Relaxed structures: Ta3NbN4O4

Biaxial strain was applied to Ta3NbN4O4 in the (001) plane. Positive strain is tensile. Indices refer to the conventional cell of the ordered crystal (Cm). The atoms and the rest of the lattice relaxed, so that the only stress is the imposed one.

Ta3NbN4O4 (Cm), relaxed in r2SCAN (VASP):
{"group": "Cm", "cell": {"a": 13.09, "b": 3.862, "c": 6.741, "beta": 107.73}, "sites": [["N", "2a", 0.0543, 0.5, 0.8626], ["N", "2a", 0.2421, 0, 0.8532], ["N", "2a", 0.2584, 0.5, 0.1487], ["N", "2a", 0.4461, 0, 0.1369], ["Nb", "2a", 0.1861, 0.5, 0.8052], ["O", "2a", 0.1345, 0, 0.2099], ["O", "2a", 0.1409, 0.5, 0.5069], ["O", "2a", 0.3596, 0, 0.493], ["O", "2a", 0.3673, 0.5, 0.7894], ["Ta", "2a", 0.1029, 0.5, 0.209], ["Ta", "2a", 0.3119, 0, 0.1942], ["Ta", "2a", 0.3958, 0, 0.7909]]}

Ta3NbN4O4 (Cm), relaxed in PBEsol (VASP):
{"group": "Cm", "cell": {"a": 13.056, "b": 3.863, "c": 6.703, "beta": 107.7}, "sites": [["N", "2a", 0.0544, 0.5, 0.862], ["N", "2a", 0.2416, 0, 0.8532], ["N", "2a", 0.2587, 0.5, 0.148], ["N", "2a", 0.4461, 0, 0.1378], ["Nb", "2a", 0.1873, 0.5, 0.8055], ["O", "2a", 0.1347, 0, 0.2088], ["O", "2a", 0.1421, 0.5, 0.5067], ["O", "2a", 0.3587, 0, 0.4936], ["O", "2a", 0.3671, 0.5, 0.7911], ["Ta", "2a", 0.103, 0.5, 0.2062], ["Ta", "2a", 0.3106, 0, 0.1936], ["Ta", "2a", 0.3957, 0, 0.7936]]}

Ta3NbN4O4 (Cm), relaxed in vdW-DF-C09 (SIESTA):
{"group": "Cm", "cell": {"a": 13.081, "b": 3.861, "c": 6.718, "beta": 107.86}, "sites": [["N", "2a", 0.0535, 0.5, 0.8616], ["N", "2a", 0.2418, 0, 0.8535], ["N", "2a", 0.259, 0.5, 0.1485], ["N", "2a", 0.4463, 0, 0.1385], ["Nb", "2a", 0.1866, 0.5, 0.8058], ["O", "2a", 0.1344, 0, 0.2064], ["O", "2a", 0.1426, 0.5, 0.5055], ["O", "2a", 0.3582, 0, 0.4937], ["O", "2a", 0.3676, 0.5, 0.7925], ["Ta", "2a", 0.1031, 0.5, 0.2066], ["Ta", "2a", 0.3115, 0, 0.1944], ["Ta", "2a", 0.3953, 0, 0.793]]}

Ta3NbN4O4 (Cm), +1% biaxial strain in the (001) plane, relaxed in r2SCAN (VASP):
{"group": "Cm", "cell": {"a": 13.221, "b": 3.9, "c": 6.713, "beta": 108.0}, "sites": [["N", "2a", 0.054, 0.5, 0.8602], ["N", "2a", 0.2423, 0, 0.8526], ["N", "2a", 0.2583, 0.5, 0.1489], ["N", "2a", 0.4463, 0, 0.1398], ["Nb", "2a", 0.186, 0.5, 0.8072], ["O", "2a", 0.133, 0, 0.207], ["O", "2a", 0.1433, 0.5, 0.5069], ["O", "2a", 0.3574, 0, 0.493], ["O", "2a", 0.3693, 0.5, 0.7925], ["Ta", "2a", 0.1028, 0.5, 0.2075], ["Ta", "2a", 0.3116, 0, 0.1921], ["Ta", "2a", 0.3956, 0, 0.7922]]}

Ta3NbN4O4 (Cm), +1% biaxial strain in the (001) plane, relaxed in PBEsol (VASP):
{"group": "Cm", "cell": {"a": 13.186, "b": 3.902, "c": 6.675, "beta": 107.96}, "sites": [["N", "2a", 0.0542, 0.5, 0.8595], ["N", "2a", 0.2418, 0, 0.8523], ["N", "2a", 0.2586, 0.5, 0.1485], ["N", "2a", 0.4462, 0, 0.1409], ["Nb", "2a", 0.1874, 0.5, 0.8073], ["O", "2a", 0.1333, 0, 0.2058], ["O", "2a", 0.1444, 0.5, 0.5067], ["O", "2a", 0.3566, 0, 0.4937], ["O", "2a", 0.3691, 0.5, 0.7942], ["Ta", "2a", 0.1028, 0.5, 0.2045], ["Ta", "2a", 0.3102, 0, 0.1916], ["Ta", "2a", 0.3956, 0, 0.7951]]}

Ta3NbN4O4 (Cm), +1% biaxial strain in the (001) plane, relaxed in vdW-DF-C09 (SIESTA):
{"group": "Cm", "cell": {"a": 13.21, "b": 3.9, "c": 6.689, "beta": 108.13}, "sites": [["N", "2a", 0.0531, 0.5, 0.8588], ["N", "2a", 0.242, 0, 0.8526], ["N", "2a", 0.2589, 0.5, 0.149], ["N", "2a", 0.4466, 0, 0.1419], ["Nb", "2a", 0.1867, 0.5, 0.8077], ["O", "2a", 0.1327, 0, 0.2033], ["O", "2a", 0.1455, 0.5, 0.5056], ["O", "2a", 0.3556, 0, 0.4937], ["O", "2a", 0.3698, 0.5, 0.7959], ["Ta", "2a", 0.1028, 0.5, 0.205], ["Ta", "2a", 0.3111, 0, 0.1923], ["Ta", "2a", 0.3951, 0, 0.7944]]}

Ta3NbN4O4 (Cm), +2% biaxial strain in the (001) plane, relaxed in r2SCAN (VASP):
{"group": "Cm", "cell": {"a": 13.352, "b": 3.939, "c": 6.688, "beta": 108.27}, "sites": [["N", "2a", 0.0538, 0.5, 0.8582], ["N", "2a", 0.2426, 0, 0.8521], ["N", "2a", 0.2582, 0.5, 0.149], ["N", "2a", 0.4465, 0, 0.1422], ["Nb", "2a", 0.1858, 0.5, 0.8091], ["O", "2a", 0.1315, 0, 0.2047], ["O", "2a", 0.1454, 0.5, 0.5071], ["O", "2a", 0.3554, 0, 0.4929], ["O", "2a", 0.3713, 0.5, 0.7948], ["Ta", "2a", 0.1027, 0.5, 0.2063], ["Ta", "2a", 0.3116, 0, 0.1902], ["Ta", "2a", 0.3953, 0, 0.7933]]}

Ta3NbN4O4 (Cm), +2% biaxial strain in the (001) plane, relaxed in PBEsol (VASP):
{"group": "Cm", "cell": {"a": 13.317, "b": 3.94, "c": 6.651, "beta": 108.22}, "sites": [["N", "2a", 0.054, 0.5, 0.8575], ["N", "2a", 0.242, 0, 0.8515], ["N", "2a", 0.2584, 0.5, 0.1489], ["N", "2a", 0.4464, 0, 0.1432], ["Nb", "2a", 0.1872, 0.5, 0.8091], ["O", "2a", 0.1319, 0, 0.2035], ["O", "2a", 0.1463, 0.5, 0.5068], ["O", "2a", 0.3548, 0, 0.4936], ["O", "2a", 0.3709, 0.5, 0.7965], ["Ta", "2a", 0.1026, 0.5, 0.2032], ["Ta", "2a", 0.3101, 0, 0.1898], ["Ta", "2a", 0.3954, 0, 0.7963]]}

Ta3NbN4O4 (Cm), +2% biaxial strain in the (001) plane, relaxed in vdW-DF-C09 (SIESTA):
{"group": "Cm", "cell": {"a": 13.341, "b": 3.939, "c": 6.663, "beta": 108.41}, "sites": [["N", "2a", 0.0529, 0.5, 0.8567], ["N", "2a", 0.2422, 0, 0.8518], ["N", "2a", 0.2588, 0.5, 0.1494], ["N", "2a", 0.4468, 0, 0.1446], ["Nb", "2a", 0.1865, 0.5, 0.8094], ["O", "2a", 0.1312, 0, 0.2011], ["O", "2a", 0.1479, 0.5, 0.5059], ["O", "2a", 0.3534, 0, 0.4935], ["O", "2a", 0.3718, 0.5, 0.7982], ["Ta", "2a", 0.1027, 0.5, 0.2037], ["Ta", "2a", 0.311, 0, 0.1902], ["Ta", "2a", 0.3949, 0, 0.7954]]}

Ta3NbN4O4 (Cm), +3% biaxial strain in the (001) plane, relaxed in r2SCAN (VASP):
{"group": "Cm", "cell": {"a": 13.483, "b": 3.978, "c": 6.667, "beta": 108.55}, "sites": [["N", "2a", 0.0537, 0.5, 0.8567], ["N", "2a", 0.2428, 0, 0.8518], ["N", "2a", 0.2581, 0.5, 0.149], ["N", "2a", 0.4466, 0, 0.1442], ["Nb", "2a", 0.1853, 0.5, 0.8109], ["O", "2a", 0.1298, 0, 0.203], ["O", "2a", 0.1473, 0.5, 0.5073], ["O", "2a", 0.3536, 0, 0.4927], ["O", "2a", 0.3733, 0.5, 0.7965], ["Ta", "2a", 0.1026, 0.5, 0.2054], ["Ta", "2a", 0.3119, 0, 0.1884], ["Ta", "2a", 0.395, 0, 0.7942]]}

Ta3NbN4O4 (Cm), +3% biaxial strain in the (001) plane, relaxed in PBEsol (VASP):
{"group": "Cm", "cell": {"a": 13.447, "b": 3.979, "c": 6.631, "beta": 108.51}, "sites": [["N", "2a", 0.0538, 0.5, 0.8559], ["N", "2a", 0.2423, 0, 0.8509], ["N", "2a", 0.2583, 0.5, 0.1491], ["N", "2a", 0.4465, 0, 0.1452], ["Nb", "2a", 0.1866, 0.5, 0.8109], ["O", "2a", 0.1303, 0, 0.2017], ["O", "2a", 0.1482, 0.5, 0.5071], ["O", "2a", 0.353, 0, 0.4933], ["O", "2a", 0.373, 0.5, 0.7982], ["Ta", "2a", 0.1026, 0.5, 0.2024], ["Ta", "2a", 0.3103, 0, 0.1881], ["Ta", "2a", 0.395, 0, 0.7971]]}

Ta3NbN4O4 (Cm), +3% biaxial strain in the (001) plane, relaxed in vdW-DF-C09 (SIESTA):
{"group": "Cm", "cell": {"a": 13.472, "b": 3.977, "c": 6.643, "beta": 108.7}, "sites": [["N", "2a", 0.0526, 0.5, 0.8549], ["N", "2a", 0.2424, 0, 0.8512], ["N", "2a", 0.2587, 0.5, 0.1496], ["N", "2a", 0.447, 0, 0.1467], ["Nb", "2a", 0.186, 0.5, 0.8113], ["O", "2a", 0.1295, 0, 0.1995], ["O", "2a", 0.15, 0.5, 0.5063], ["O", "2a", 0.3514, 0, 0.4931], ["O", "2a", 0.3737, 0.5, 0.7997], ["Ta", "2a", 0.1026, 0.5, 0.2031], ["Ta", "2a", 0.3113, 0, 0.1884], ["Ta", "2a", 0.3946, 0, 0.7961]]}

Ta3NbN4O4 (Cm), +3% biaxial strain in the (001) plane, other dimensions held, relaxed in r2SCAN (VASP):
{"group": "Cm", "cell": {"a": 13.483, "b": 3.978, "c": 6.76, "beta": 108.22}, "sites": [["N", "2a", 0.0539, 0.5, 0.8586], ["N", "2a", 0.2436, 0, 0.8537], ["N", "2a", 0.2575, 0.5, 0.1478], ["N", "2a", 0.4465, 0, 0.1415], ["Nb", "2a", 0.1846, 0.5, 0.8113], ["O", "2a", 0.1296, 0, 0.2054], ["O", "2a", 0.1453, 0.5, 0.508], ["O", "2a", 0.3547, 0, 0.4916], ["O", "2a", 0.3735, 0.5, 0.7937], ["Ta", "2a", 0.1033, 0.5, 0.2098], ["Ta", "2a", 0.3129, 0, 0.1883], ["Ta", "2a", 0.3947, 0, 0.7901]]}

Ta3NbN4O4 (Cm), +3% biaxial strain in the (001) plane, other dimensions held, relaxed in PBEsol (VASP):
{"group": "Cm", "cell": {"a": 13.447, "b": 3.979, "c": 6.722, "beta": 108.2}, "sites": [["N", "2a", 0.0541, 0.5, 0.8586], ["N", "2a", 0.243, 0, 0.8531], ["N", "2a", 0.2577, 0.5, 0.1476], ["N", "2a", 0.4464, 0, 0.142], ["Nb", "2a", 0.1858, 0.5, 0.8111], ["O", "2a", 0.1304, 0, 0.2044], ["O", "2a", 0.146, 0.5, 0.5079], ["O", "2a", 0.3542, 0, 0.4922], ["O", "2a", 0.3731, 0.5, 0.7952], ["Ta", "2a", 0.1033, 0.5, 0.2064], ["Ta", "2a", 0.3115, 0, 0.1881], ["Ta", "2a", 0.3947, 0, 0.7933]]}

Ta3NbN4O4 (Cm), +3% biaxial strain in the (001) plane, other dimensions held, relaxed in vdW-DF-C09 (SIESTA):
{"group": "Cm", "cell": {"a": 13.472, "b": 3.977, "c": 6.737, "beta": 108.35}, "sites": [["N", "2a", 0.053, 0.5, 0.8578], ["N", "2a", 0.2432, 0, 0.8533], ["N", "2a", 0.2581, 0.5, 0.1482], ["N", "2a", 0.4468, 0, 0.1432], ["Nb", "2a", 0.1853, 0.5, 0.8114], ["O", "2a", 0.1296, 0, 0.2024], ["O", "2a", 0.1471, 0.5, 0.507], ["O", "2a", 0.3533, 0, 0.492], ["O", "2a", 0.3735, 0.5, 0.7965], ["Ta", "2a", 0.1033, 0.5, 0.2072], ["Ta", "2a", 0.3123, 0, 0.1886], ["Ta", "2a", 0.3944, 0, 0.7923]]}
